Relaxed structures: RhPtGa4

In RhPtGa4, one Ga atom in 16 was replaced by Al, Zn or Pb. All runs used one cell of 24 atoms, in which the atoms and the lattice relaxed.

RhPtGa4 (P4/mmm), relaxed in PBEsol (our DFT code):
{"group": "P4/mmm", "cell": {"a": 4.136, "c": 5.929}, "sites": [["Ga", "4i", 0, 0.5, 0.2432], ["Pt", "1d", 0.5, 0.5, 0.5], ["Rh", "1a", 0, 0, 0]]}

RhPtGa4 (P4/mmm), relaxed in mBEEF (VASP):
{"group": "P4/mmm", "cell": {"a": 4.131, "c": 5.908}, "sites": [["Ga", "4i", 0, 0.5, 0.2415], ["Pt", "1d", 0.5, 0.5, 0.5], ["Rh", "1a", 0, 0, 0]]}

RhPtGa4 (P4/mmm), relaxed in OFR2 (VASP):
{"group": "P4/mmm", "cell": {"a": 4.13, "c": 5.917}, "sites": [["Ga", "4i", 0, 0.5, 0.243], ["Pt", "1d", 0.5, 0.5, 0.5], ["Rh", "1a", 0, 0, 0]]}

RhPtGa4 (P4/mmm), relaxed in HSE06 (our DFT code):
{"group": "P4/mmm", "cell": {"a": 4.149, "c": 5.967}, "sites": [["Ga", "4i", 0, 0.5, 0.2428], ["Pt", "1d", 0.5, 0.5, 0.5], ["Rh", "1a", 0, 0, 0]]}

Al substituting for Ga in RhPtGa4 (P4/mmm), 1 in 16, relaxed in PBEsol (our DFT code):
24
Lattice="4.1415 4.1292 5.9266 -4.1415 4.1292 -5.9266 -4.1415 4.1292 5.9266" pbc="T T T"
Pt -2.066 2.065 -2.956
Ga -4.141 6.194 -1.462
Ga -2.075 4.13 -1.439
Rh -4.141 4.143 0.004
Rh 0 4.14 0.001
Rh -4.141 8.245 0.004
Rh 0 8.247 0.001
Al 0 2.065 1.44
Ga -2.062 4.126 1.436
Ga -6.221 8.261 1.436
Ga -2.062 8.261 1.436
Ga -4.141 6.194 1.457
Ga 0 6.194 1.463
Pt -2.06 2.065 2.948
Pt 2.06 2.065 2.948
Pt -2.076 6.194 2.971
Ga -2.066 4.129 4.488
Ga 2.066 4.129 4.488
Ga -4.141 6.194 4.508
Ga 0 6.194 4.494
Ga -2.066 8.259 4.488
Ga -4.141 10.323 4.465
Ga 0 6.194 7.359
Ga -2.079 8.255 7.363

Al substituting for Ga in RhPtGa4 (P4/mmm), 1 in 16, relaxed in r2SCAN (our DFT code):
24
Lattice="4.1527 4.1343 5.9498 -4.1527 4.1343 -5.9498 -4.1527 4.1343 5.9498" pbc="T T T"
Pt -2.07 2.067 -2.965
Ga -4.153 6.202 -1.476
Ga -2.081 4.136 -1.442
Rh -4.153 4.155 0.005
Rh 0 4.152 0.001
Rh -4.153 8.248 0.005
Rh 0 8.251 0.001
Al 0 2.067 1.443
Ga -2.066 4.131 1.439
Ga -6.24 8.272 1.439
Ga -2.066 8.272 1.439
Ga -4.153 6.202 1.47
Ga 0 6.202 1.477
Pt -2.064 2.067 2.956
Pt -2.082 6.202 2.985
Ga -2.071 4.133 4.508
Ga 2.071 4.133 4.508
Ga -4.153 6.202 4.533
Ga 0 6.202 4.515
Ga -2.071 8.27 4.508
Ga -4.153 10.336 4.474
Ga 0 6.202 7.385
Ga -2.087 8.265 7.389
Pt -2.089 6.202 8.905

Al substituting for Ga in RhPtGa4 (P4/mmm), 1 in 16, relaxed in HSE06 (our DFT code):
24
Lattice="4.1522 4.1385 5.9693 -4.1522 4.1385 -5.9693 -4.1522 4.1385 5.9693" pbc="T T T"
Pt -2.07 2.069 -2.975
Ga -4.152 6.208 -1.481
Ga -2.08 4.138 -1.446
Rh -4.152 4.163 0.003
Rh 0 4.154 0.005
Rh -4.152 8.252 0.003
Rh 0 8.261 0.005
Al 0 2.069 1.442
Ga -2.067 4.134 1.444
Ga -6.237 8.282 1.444
Ga -2.067 8.282 1.444
Ga -4.152 6.208 1.472
Ga 0 6.208 1.479
Pt -2.064 2.069 2.964
Pt -2.082 6.208 2.994
Ga -2.072 4.139 4.523
Ga 2.072 4.139 4.523
Ga -4.152 6.208 4.55
Ga 0 6.208 4.534
Ga -2.072 8.276 4.523
Ga -4.152 10.346 4.494
Ga 0 6.208 7.401
Ga -2.085 8.272 7.413
Pt -2.088 6.208 8.934

Zn substituting for Ga in RhPtGa4 (P4/mmm), 1 in 16, relaxed in PBEsol (our DFT code):
24
Lattice="4.1208 4.1315 5.9449 -4.1208 4.1315 -5.9449 -4.1208 4.1315 5.9449" pbc="T T T"
Ga -2.072 4.126 -1.451
Ga -4.121 6.197 -1.466
Rh -4.121 4.141 0.007
Rh -4.121 8.254 0.007
Zn 0 2.066 1.442
Ga -2.038 4.115 1.449
Ga -6.204 8.28 1.449
Ga -2.038 8.28 1.449
Ga -4.121 6.197 1.452
Ga 0 6.197 1.463
Pt -6.177 6.197 2.976
Pt -2.065 6.197 2.976
Pt -6.16 10.329 2.982
Pt -2.081 10.329 2.982
Ga -2.048 4.137 4.494
Ga 2.048 4.137 4.494
Ga -4.121 6.197 4.539
Ga 0 6.197 4.51
Ga -2.048 8.257 4.494
Ga -4.121 10.329 4.491
Rh -4.121 8.3 5.918
Rh -4.121 12.357 5.918
Ga 0 6.197 7.373
Ga -2.083 8.246 7.393

Zn substituting for Ga in RhPtGa4 (P4/mmm), 1 in 16, relaxed in r2SCAN (our DFT code):
24
Lattice="4.1274 4.1365 5.9782 -4.1274 4.1365 -5.9782 -4.1274 4.1365 5.9782" pbc="T T T"
Pt -2.059 2.068 -2.978
Ga -2.076 4.132 -1.458
Ga -4.127 6.205 -1.483
Rh -4.127 4.155 0.006
Rh -4.127 8.255 0.006
Zn 0 2.068 1.441
Ga -2.043 4.123 1.456
Ga -4.127 6.205 1.469
Ga 0 6.205 1.484
Ga -6.212 8.286 1.456
Ga -2.043 8.286 1.456
Pt -2.069 6.205 3
Pt -6.168 10.341 2.992
Pt -2.087 10.341 2.992
Ga -2.051 4.141 4.52
Ga 2.051 4.141 4.52
Ga 0 6.205 4.543
Ga -2.051 8.269 4.52
Ga -4.127 10.341 4.509
Ga -4.127 6.205 4.573
Rh -4.127 8.321 5.952
Rh -4.127 12.361 5.952
Ga 0 6.205 7.401
Ga -2.084 8.26 7.434

Zn substituting for Ga in RhPtGa4 (P4/mmm), 1 in 16, relaxed in HSE06 (our DFT code):
24
Lattice="4.1415 4.1467 5.9784 -4.1415 4.1467 -5.9784 -4.1415 4.1467 5.9784" pbc="T T T"
Pt -2.064 2.073 -2.976
Ga -2.088 4.138 -1.454
Ga -4.141 6.22 -1.49
Rh -4.141 4.174 0.007
Rh -4.141 8.266 0.007
Zn 0 2.073 1.436
Ga -2.049 4.132 1.452
Ga -4.141 6.22 1.475
Ga 0 6.22 1.496
Ga -6.234 8.308 1.452
Ga -2.049 8.308 1.452
Pt -2.078 6.22 3.002
Pt -6.183 10.367 2.993
Pt -2.1 10.367 2.993
Ga -2.054 4.155 4.524
Ga 2.054 4.155 4.524
Ga 0 6.22 4.55
Ga -2.054 8.285 4.524
Ga -4.141 10.367 4.502
Ga -4.141 6.22 4.582
Rh -4.141 8.357 5.947
Rh -4.141 12.376 5.947
Ga 0 6.22 7.39
Ga -2.093 8.278 7.43

Pb substituting for Ga in RhPtGa4 (P4/mmm), 1 in 16, relaxed in PBEsol (our DFT code):
24
Lattice="4.2021 4.1547 5.9761 -4.2021 4.1547 -5.9761 -4.2021 4.1547 5.9761" pbc="T T T"
Ga -2.108 4.146 -1.438
Ga -4.202 6.232 -1.425
Rh -4.202 4.162 -0.012
Ga -2.149 4.206 1.437
Ga -6.256 8.258 1.437
Ga -2.149 8.258 1.437
Pb 0 2.077 1.459
Ga -4.202 6.232 1.472
Ga 0 6.232 1.508
Pt -2.094 6.232 3.004
Pt 2.094 6.232 3.004
Pt -6.201 10.387 3.042
Pt -2.203 10.387 3.042
Ga -2.094 4.164 4.538
Ga 2.094 4.164 4.538
Ga -4.202 6.232 4.458
Ga 0 6.232 4.518
Ga -2.094 8.301 4.538
Ga -4.202 10.387 4.494
Rh -4.202 8.413 5.924
Rh -4.202 12.36 5.924
Rh 0 4.147 5.964
Ga 0 6.232 7.408
Ga -2.053 8.361 7.414

Pb substituting for Ga in RhPtGa4 (P4/mmm), 1 in 16, relaxed in r2SCAN (our DFT code):
24
Lattice="4.218 4.1531 6.0042 -4.218 4.1531 -6.0042 -4.218 4.1531 6.0042" pbc="T T T"
Ga -2.116 4.146 -1.438
Ga -4.218 6.23 -1.434
Rh -4.218 4.165 -0.011
Rh -4.218 8.294 -0.011
Ga -2.161 4.212 1.438
Ga -6.275 8.247 1.438
Ga -2.161 8.247 1.438
Pb 0 2.077 1.459
Ga -4.218 6.23 1.487
Ga 0 6.23 1.527
Pt -2.101 6.23 3.023
Pt 2.101 6.23 3.023
Pt -6.228 10.383 3.053
Pt -2.208 10.383 3.053
Ga -4.218 6.23 4.474
Ga 0 6.23 4.539
Ga -4.218 10.383 4.501
Ga -2.102 4.16 4.566
Ga 2.102 4.16 4.566
Ga -2.102 8.299 4.566
Rh -4.218 8.421 5.952
Rh -4.218 12.344 5.952
Ga 0 6.23 7.447
Ga -2.057 8.365 7.442

Pb substituting for Ga in RhPtGa4 (P4/mmm), 1 in 16, relaxed in OFR2 (VASP):
24
Lattice="4.1993 4.1395 5.9713 -4.1993 4.1395 -5.9713 -4.1993 4.1395 5.9713" pbc="T T T"
Ga -2.105 4.134 -1.431
Ga -4.199 6.209 -1.432
Rh -4.199 4.15 -0.011
Rh -4.199 8.268 -0.011
Ga -2.148 4.198 1.433
Ga -6.251 8.221 1.433
Ga -2.148 8.221 1.433
Pb 0 2.07 1.45
Ga -4.199 6.209 1.477
Ga 0 6.209 1.523
Pt -2.092 6.209 3.01
Pt 2.092 6.209 3.01
Pt -6.2 10.349 3.031
Pt -2.199 10.349 3.031
Ga -4.199 6.209 4.45
Ga -2.094 4.145 4.54
Ga 2.094 4.145 4.54
Ga 0 6.209 4.519
Ga -2.094 8.274 4.54
Ga -4.199 10.349 4.473
Rh -4.199 8.393 5.92
Rh -4.199 12.305 5.92
Ga 0 6.209 7.403
Ga -2.051 8.337 7.404
